Relaxed structures: Cs2UO4

Films of Cs2UO4 with (100) faces were cut to different thicknesses. Each has the bulk's composition, and bare surfaces. Indices refer to the conventional cell of the ordered crystal (I4/mmm). The in-plane lattice was held at the bulk's, and all atoms relaxed.

Cs2UO4 (I4/mmm), relaxed in PBEsol+U:
{"group": "I4/mmm", "cell": {"a": 4.402, "c": 14.721}, "sites": [["Cs", "4e", 0, 0, 0.346], ["O", "4c", 0, 0.5, 0], ["O", "4e", 0, 0, 0.1302], ["U", "2a", 0, 0, 0]]}

Cs2UO4 (I4/mmm), relaxed in r2SCAN+D3(BJ)-ATM:
{"group": "I4/mmm", "cell": {"a": 4.392, "c": 14.867}, "sites": [["Cs", "4e", 0, 0, 0.3435], ["O", "4c", 0, 0.5, 0], ["O", "4e", 0, 0, 0.1294], ["U", "2a", 0, 0, 0]]}

The (100) surface of Cs2UO4 (I4/mmm), 4.4 Å film, relaxed in PBEsol+U:
14
Lattice="14.7216 0 0 0 4.4024 0 0 0 15.1855" pbc="T T F"
Cs 2.176 2.201 6.312
Cs 12.546 2.201 6.312
O 0 0 6.393
O 7.361 0 6.748
O 5.468 2.201 6.748
O 9.254 2.201 6.748
U 7.361 2.201 6.774
U 0 0 8.411
O 1.893 0 8.437
O 12.829 0 8.437
O 0 2.201 8.437
O 7.361 2.201 8.792
Cs 5.185 0 8.873
Cs 9.536 0 8.873

The (100) surface of Cs2UO4 (I4/mmm), 4.4 Å film, relaxed in r2SCAN+D3(BJ)-ATM:
14
Lattice="14.8677 0 0 0 4.3922 0 0 0 15.1855" pbc="T T F"
Cs 2.275 2.196 6.288
Cs 12.592 2.196 6.288
O 0 0 6.372
O 7.434 0 6.798
O 5.527 2.196 6.765
U 7.434 2.196 6.816
O 9.34 2.196 6.765
U 0 0 8.37
O 1.907 0 8.421
O 12.961 0 8.421
O 0 2.196 8.387
O 7.434 2.196 8.813
Cs 5.158 0 8.898
Cs 9.709 0 8.898

The (100) surface of Cs2UO4 (I4/mmm), 6.6 Å film, relaxed in HSE06:
21
Lattice="15.0962 0 0 0 4.4057 0 0 0 17.3709" pbc="T T F"
O 7.548 0 6.452
Cs 2.071 2.203 6.488
O 5.73 2.203 6.492
U 7.548 2.203 6.549
O 9.366 2.203 6.492
Cs 13.025 2.203 6.488
O 0 0 6.691
U 0 0 8.685
O 2.05 0 8.685
Cs 5.026 0 8.685
Cs 10.07 0 8.685
O 13.046 0 8.685
O 0 2.203 8.685
O 7.548 2.203 8.685
O 0 0 10.68
U 7.548 2.203 10.822
O 7.548 0 10.919
Cs 2.071 2.203 10.883
O 5.73 2.203 10.879
O 9.366 2.203 10.879
Cs 13.025 2.203 10.883

The (100) surface of Cs2UO4 (I4/mmm), 6.6 Å film, relaxed in PBEsol:
21
Lattice="14.8333 0 0 0 4.3709 0 0 0 17.3709" pbc="T T F"
O 7.417 0 6.521
Cs 2.06 2.185 6.508
O 5.565 2.185 6.509
O 9.269 2.185 6.509
Cs 12.773 2.185 6.508
U 7.417 2.185 6.557
O 0 0 6.669
U 0 0 8.685
O 2.063 0 8.685
Cs 4.942 0 8.685
Cs 9.891 0 8.685
O 12.77 0 8.685
O 0 2.185 8.685
O 7.417 2.185 8.685
O 0 0 10.701
U 7.417 2.185 10.814
O 7.417 0 10.85
Cs 2.06 2.185 10.863
O 5.565 2.185 10.862
O 9.269 2.185 10.862
Cs 12.773 2.185 10.863

The (100) surface of Cs2UO4 (I4/mmm), 6.6 Å film, relaxed in r2SCAN:
21
Lattice="14.975 0 0 0 4.4028 0 0 0 17.3709" pbc="T T F"
O 7.488 0 6.486
Cs 2.091 2.201 6.482
O 5.642 2.201 6.485
U 7.488 2.201 6.543
O 9.333 2.201 6.485
Cs 12.884 2.201 6.482
O 0 0 6.667
U 0 0 8.685
O 2.069 0 8.685
Cs 4.981 0 8.685
Cs 9.994 0 8.685
O 12.906 0 8.685
O 0 2.201 8.685
O 7.488 2.201 8.685
O 0 0 10.704
U 7.488 2.201 10.828
O 7.488 0 10.885
Cs 2.091 2.201 10.889
O 5.642 2.201 10.886
O 9.333 2.201 10.886
Cs 12.884 2.201 10.889

The (100) surface of Cs2UO4 (I4/mmm), 6.6 Å film, relaxed in PBEsol+U:
21
Lattice="14.7216 0 0 0 4.4024 0 0 0 17.3709" pbc="T T F"
O 7.361 0 6.448
Cs 2.062 2.201 6.513
O 5.52 2.201 6.502
U 7.361 2.201 6.54
O 9.202 2.201 6.502
Cs 12.66 2.201 6.513
O 0 0 6.672
U 0 0 8.685
O 2.07 0 8.685
Cs 4.935 0 8.685
Cs 9.787 0 8.685
O 12.652 0 8.685
O 0 2.201 8.685
O 7.361 2.201 8.685
O 0 0 10.699
U 7.361 2.201 10.83
O 7.361 0 10.923
Cs 2.062 2.201 10.858
O 5.52 2.201 10.869
O 9.202 2.201 10.869
Cs 12.66 2.201 10.858

The (100) surface of Cs2UO4 (I4/mmm), 6.6 Å film, relaxed in r2SCAN+D3(BJ)-ATM:
21
Lattice="14.8677 0 0 0 4.3922 0 0 0 17.3709" pbc="T T F"
O 7.434 0 6.484
Cs 2.092 2.196 6.478
O 5.589 2.196 6.483
U 7.434 2.196 6.542
O 9.279 2.196 6.483
Cs 12.776 2.196 6.478
O 0 0 6.666
U 0 0 8.685
O 2.068 0 8.685
Cs 4.946 0 8.685
Cs 9.922 0 8.685
O 12.8 0 8.685
O 0 2.196 8.685
O 7.434 2.196 8.685
O 0 0 10.705
U 7.434 2.196 10.829
O 7.434 0 10.887
Cs 2.092 2.196 10.892
O 5.589 2.196 10.888
O 9.279 2.196 10.888
Cs 12.776 2.196 10.892

The (100) surface of Cs2UO4 (I4/mmm), 8.7 Å film, relaxed in PBEsol+U:
28
Lattice="14.7216 0 0 0 4.4024 0 0 0 19.5564" pbc="T T F"
Cs 2.082 2.201 6.4
Cs 12.639 2.201 6.4
O 7.361 0 6.5
O 5.508 2.201 6.537
O 9.214 2.201 6.537
O 0 0 6.565
U 7.361 2.201 6.586
U 0 0 8.605
O 1.963 0 8.604
O 12.759 0 8.604
O 0 2.201 8.616
O 7.361 2.201 8.699
Cs 5.058 0 8.751
Cs 9.664 0 8.751
Cs 2.303 2.201 10.806
Cs 12.419 2.201 10.806
O 0 0 10.857
O 7.361 0 10.941
O 5.398 2.201 10.952
U 7.361 2.201 10.951
O 9.324 2.201 10.952
U 0 0 12.971
O 1.853 0 13.02
O 12.869 0 13.02
O 7.361 2.201 12.992
O 0 2.201 13.056
Cs 5.278 0 13.156
Cs 9.443 0 13.156

The (100) surface of Cs2UO4 (I4/mmm), 8.7 Å film, relaxed in r2SCAN+D3(BJ)-ATM:
28
Lattice="14.8677 0 0 0 4.3922 0 0 0 19.5564" pbc="T T F"
Cs 2.168 2.196 6.382
Cs 12.7 2.196 6.382
O 7.434 0 6.547
O 5.571 2.196 6.522
O 9.296 2.196 6.522
O 0 0 6.557
U 7.434 2.196 6.601
U 0 0 8.58
O 1.969 0 8.587
O 12.898 0 8.587
O 0 2.196 8.601
O 7.434 2.196 8.698
Cs 5.085 0 8.758
Cs 9.783 0 8.758
Cs 2.349 2.196 10.798
Cs 12.518 2.196 10.798
O 0 0 10.858
O 7.434 0 10.956
O 5.465 2.196 10.969
U 7.434 2.196 10.976
O 9.403 2.196 10.969
U 0 0 12.956
O 1.862 0 13.034
O 13.005 0 13.034
O 0 2.196 13.01
O 7.434 2.196 13
Cs 5.266 0 13.174
Cs 9.601 0 13.174

The (100) surface of Cs2UO4 (I4/mmm), 10.9 Å film, relaxed in PBEsol+U:
35
Lattice="14.7216 0 0 0 4.4024 0 0 0 21.7418" pbc="T T F"
O 7.361 0 6.446
Cs 2.039 2.201 6.441
Cs 12.683 2.201 6.441
O 5.51 2.201 6.487
U 7.361 2.201 6.529
O 9.211 2.201 6.487
O 0 0 6.62
O 1.978 0 8.641
O 12.743 0 8.641
O 7.361 2.201 8.648
U 0 0 8.666
Cs 4.997 0 8.659
Cs 9.725 0 8.659
O 0 2.201 8.652
O 0 0 10.871
O 7.361 0 10.871
Cs 2.223 2.201 10.871
O 5.462 2.201 10.871
U 7.361 2.201 10.871
O 9.259 2.201 10.871
Cs 12.498 2.201 10.871
U 0 0 13.075
O 1.978 0 13.101
Cs 4.997 0 13.083
Cs 9.725 0 13.083
O 12.743 0 13.101
O 0 2.201 13.09
O 7.361 2.201 13.094
O 0 0 15.122
U 7.361 2.201 15.213
O 7.361 0 15.296
Cs 2.039 2.201 15.301
O 5.51 2.201 15.255
O 9.211 2.201 15.255
Cs 12.683 2.201 15.301

The (100) surface of Cs2UO4 (I4/mmm), 10.9 Å film, relaxed in r2SCAN+D3(BJ)-ATM:
35
Lattice="14.8677 0 0 0 4.3922 0 0 0 21.7418" pbc="T T F"
Cs 2.1 2.196 6.428
Cs 12.768 2.196 6.428
O 7.434 0 6.483
O 5.578 2.196 6.469
U 7.434 2.196 6.535
O 9.29 2.196 6.469
O 0 0 6.627
O 1.987 0 8.634
O 12.881 0 8.634
O 7.434 2.196 8.647
U 0 0 8.662
Cs 5.005 0 8.663
Cs 9.862 0 8.663
O 0 2.196 8.651
O 0 0 10.871
O 7.434 0 10.871
Cs 2.262 2.196 10.871
O 5.532 2.196 10.871
U 7.434 2.196 10.871
O 9.336 2.196 10.871
Cs 12.606 2.196 10.871
U 0 0 13.08
O 1.987 0 13.108
Cs 5.005 0 13.079
Cs 9.862 0 13.079
O 12.881 0 13.108
O 0 2.196 13.091
O 7.434 2.196 13.095
O 0 0 15.115
U 7.434 2.196 15.206
O 7.434 0 15.258
Cs 2.1 2.196 15.313
O 5.578 2.196 15.273
O 9.29 2.196 15.273
Cs 12.768 2.196 15.313
